Pb6Zn2Se3Te5 (Amm2)

Pb6Zn2Se3Te5 was built from Pb6Sn2Se3Te5 (Amm2; itself made from Pb3SnTe4 by substitution) by replacing Sn by Zn.

Method
The geometry is from PBEsol (VASP, 450 eV cutoff) under symmetry constraints. Single-point runs followed with the hybrid HSE06 (VASP). Values from the machine-learned potential SevenNet-0 follow a separate relaxation.

Computing times, on virtual CPUs of a shared server
Method | k-points | One run
PBEsol (VASP) | 6×3×3 | 4.6 min on 8 CPUs
HSE06 (VASP) | 3×2×2 | 6.7 min on 12 CPUs
SevenNet-0 | n/a | under 1 s on 1 CPU
One run is the wall time to compute the 16-atom cell from scratch, at fixed geometry with those k-points, plus any analysis of its bands, orbitals and charges, which differs between methods.

A machine-learned potential finds that this structure, once disturbed, distorts and gains at least 39 meV per atom. Spin-orbit coupling is left out of the properties listed below, though the crystal holds Pb and Te.

Structure
data_Pb6Zn2Se3Te5
_symmetry_space_group_name_H-M 'Amm2'
_symmetry_Int_Tables_number 38
_cell_length_a 4.334
_cell_length_b 8.838
_cell_length_c 24.62
_cell_angle_alpha 90
_cell_angle_beta 90
_cell_angle_gamma 90
loop_
_atom_site_label
_atom_site_fract_x
_atom_site_fract_y
_atom_site_fract_z
Se1 0.5 0.2509 0.2497
Se2 0 0 0.1305
Zn1 0 0 0.9932
Zn2 0 0 0.503
Te1 0 0 0.8758
Te2 0.5 0.2163 0
Te3 0 0 0.6092
Te4 0 0 0.3974
Pb1 0.5 0.2353 0.1251
Pb2 0 0 0.7482
Pb3 0.5 0.248 0.373
Pb4 0 0 0.247

Properties
Property | PBEsol | HSE06 | SevenNet-0
Band gap (eV) | 0.00 | 0.27 | n/a
Formation energy (eV/atom) | −0.330 | n/a | −0.412
Volume per atom (Å³) | 29.47 | n/a | 31.62

It has no band gap in PBEsol.

Stability
At 0 K, SevenNet-0 finds it unstable, with imaginary vibration at the zone centre (down to 77i cm⁻¹).